Relaxed structures: Ni3Au3Sn2

Biaxial strain was applied to Ni3Au3Sn2 in the (001) plane. Positive strain is tensile. Indices refer to the conventional cell of the ordered crystal (Pm). The atoms and the rest of the lattice relaxed, so that the only stress is the imposed one.

Ni3Au3Sn2 (Pm), relaxed in PBEsol (VASP):
{"group": "Pm", "cell": {"a": 5.492, "b": 4.228, "c": 5.526, "beta": 106.18}, "sites": [["Au", "1a", 0.1403, 0, 0.9111], ["Au", "1b", 0.8465, 0.5, 0.6025], ["Au", "1b", 0.8714, 0.5, 0.1082], ["Ni", "1a", 0.167, 0, 0.4085], ["Ni", "1a", 0.6298, 0, 0.7994], ["Ni", "1b", 0.3593, 0.5, 0.1999], ["Sn", "1a", 0.6262, 0, 0.2905], ["Sn", "1b", 0.3596, 0.5, 0.68]]}

Ni3Au3Sn2 (Pm), relaxed in PBE (SIESTA):
{"group": "Pm", "cell": {"a": 5.622, "b": 4.36, "c": 5.631, "beta": 107.21}, "sites": [["Au", "1a", 0.9083, 0, 0.1325], ["Au", "1b", 0.116, 0.5, 0.8804], ["Au", "1b", 0.6084, 0.5, 0.8426], ["Ni", "1a", 0.4068, 0, 0.1716], ["Ni", "1a", 0.8034, 0, 0.6237], ["Ni", "1b", 0.1893, 0.5, 0.364], ["Sn", "1a", 0.2932, 0, 0.6289], ["Sn", "1b", 0.6747, 0.5, 0.3562]]}

Ni3Au3Sn2 (Pm), -0.5% biaxial strain in the (001) plane, relaxed in PBEsol (VASP):
{"group": "Pm", "cell": {"a": 5.466, "b": 4.208, "c": 5.544, "beta": 105.1}, "sites": [["Au", "1a", 0.1426, 0, 0.9141], ["Au", "1b", 0.8523, 0.5, 0.5994], ["Au", "1b", 0.8666, 0.5, 0.1029], ["Ni", "1a", 0.1626, 0, 0.4109], ["Ni", "1a", 0.6327, 0, 0.799], ["Ni", "1b", 0.3557, 0.5, 0.2013], ["Sn", "1a", 0.6239, 0, 0.2916], ["Sn", "1b", 0.3635, 0.5, 0.6807]]}

Ni3Au3Sn2 (Pm), -0.5% biaxial strain in the (001) plane, relaxed in PBE (SIESTA):
{"group": "Pm", "cell": {"a": 5.601, "b": 4.338, "c": 5.643, "beta": 106.45}, "sites": [["Au", "1a", 0.1347, 0, 0.9105], ["Au", "1b", 0.8461, 0.5, 0.6053], ["Au", "1b", 0.8768, 0.5, 0.111], ["Ni", "1a", 0.1683, 0, 0.4077], ["Ni", "1a", 0.6254, 0, 0.803], ["Ni", "1b", 0.3621, 0.5, 0.1936], ["Sn", "1a", 0.6279, 0, 0.2931], ["Sn", "1b", 0.3587, 0.5, 0.6758]]}

Ni3Au3Sn2 (Pm), +0.5% biaxial strain in the (001) plane, relaxed in PBEsol (VASP):
{"group": "Pm", "cell": {"a": 5.504, "b": 4.25, "c": 5.521, "beta": 107.09}, "sites": [["Au", "1a", 0.9077, 0, 0.138], ["Au", "1b", 0.1144, 0.5, 0.8764], ["Au", "1b", 0.6061, 0.5, 0.8408], ["Ni", "1a", 0.406, 0, 0.1717], ["Ni", "1a", 0.7999, 0, 0.6268], ["Ni", "1b", 0.1971, 0.5, 0.3626], ["Sn", "1a", 0.29, 0, 0.6283], ["Sn", "1b", 0.6789, 0.5, 0.3554]]}

Ni3Au3Sn2 (Pm), +0.5% biaxial strain in the (001) plane, relaxed in PBE (SIESTA):
{"group": "Pm", "cell": {"a": 5.599, "b": 4.382, "c": 5.659, "beta": 107.86}, "sites": [["Au", "1a", 0.9049, 0, 0.1304], ["Au", "1b", 0.1222, 0.5, 0.8856], ["Au", "1b", 0.6118, 0.5, 0.838], ["Ni", "1a", 0.4044, 0, 0.1749], ["Ni", "1a", 0.8034, 0, 0.6213], ["Ni", "1b", 0.1863, 0.5, 0.3665], ["Sn", "1a", 0.2934, 0, 0.6302], ["Sn", "1b", 0.6736, 0.5, 0.353]]}

Ni3Au3Sn2 (Pm), +1% biaxial strain in the (001) plane, relaxed in PBEsol (VASP):
{"group": "Pm", "cell": {"a": 5.483, "b": 4.271, "c": 5.549, "beta": 107.87}, "sites": [["Au", "1a", 0.9041, 0, 0.1359], ["Au", "1b", 0.1211, 0.5, 0.8816], ["Au", "1b", 0.61, 0.5, 0.8349], ["Ni", "1a", 0.4034, 0, 0.1765], ["Ni", "1a", 0.8005, 0, 0.6238], ["Ni", "1b", 0.1936, 0.5, 0.3658], ["Sn", "1a", 0.2899, 0, 0.6305], ["Sn", "1b", 0.6773, 0.5, 0.351]]}

Ni3Au3Sn2 (Pm), +1% biaxial strain in the (001) plane, relaxed in PBE (SIESTA):
{"group": "Pm", "cell": {"a": 5.583, "b": 4.404, "c": 5.688, "beta": 108.76}, "sites": [["Au", "1a", 0.9011, 0, 0.1283], ["Au", "1b", 0.1282, 0.5, 0.8902], ["Au", "1b", 0.6153, 0.5, 0.8318], ["Ni", "1a", 0.4012, 0, 0.1804], ["Ni", "1a", 0.805, 0, 0.6189], ["Ni", "1b", 0.1831, 0.5, 0.3692], ["Sn", "1a", 0.2937, 0, 0.6328], ["Sn", "1b", 0.6724, 0.5, 0.3484]]}

Ni3Au3Sn2 (Pm), +1% biaxial strain in the (001) plane, other dimensions held, relaxed in PBEsol (VASP):
{"group": "Pm", "cell": {"a": 5.529, "b": 4.271, "c": 5.548, "beta": 106.36}, "sites": [["Au", "1a", 0.909, 0, 0.1369], ["Au", "1b", 0.1134, 0.5, 0.8766], ["Au", "1b", 0.6052, 0.5, 0.8412], ["Ni", "1a", 0.4079, 0, 0.1747], ["Ni", "1a", 0.7991, 0, 0.626], ["Ni", "1b", 0.1968, 0.5, 0.362], ["Sn", "1a", 0.2895, 0, 0.6273], ["Sn", "1b", 0.6792, 0.5, 0.3553]]}

Ni3Au3Sn2 (Pm), +1% biaxial strain in the (001) plane, other dimensions held, relaxed in PBE (SIESTA):
{"group": "Pm", "cell": {"a": 5.626, "b": 4.404, "c": 5.686, "beta": 107.35}, "sites": [["Au", "1a", 0.9063, 0, 0.1295], ["Au", "1b", 0.1209, 0.5, 0.8852], ["Au", "1b", 0.6113, 0.5, 0.8382], ["Ni", "1a", 0.4055, 0, 0.1785], ["Ni", "1a", 0.8031, 0, 0.6198], ["Ni", "1b", 0.1861, 0.5, 0.3666], ["Sn", "1a", 0.2934, 0, 0.6298], ["Sn", "1b", 0.6733, 0.5, 0.3524]]}
